Relaxed structures: ZnCr2S4

In ZnCr2S4, a fraction x of the Zn atoms was replaced by Cd. Every composition used one cell of 14 atoms with 2 of these sites, and the atoms and the lattice relaxed.

ZnCdCr4S8 (F-43m), spin-polarized, relaxed in PBE (VASP):
{"group": "F-43m", "cell": {"a": 10.179}, "sites": [["Cd", "4a", 0, 0, 0], ["Cr", "16e", 0.1248, 0.1248, 0.3752], ["S", "16e", 0.1142, 0.1142, 0.6142], ["S", "16e", 0.141, 0.141, 0.141], ["Zn", "4d", 0.25, 0.25, 0.75]]}
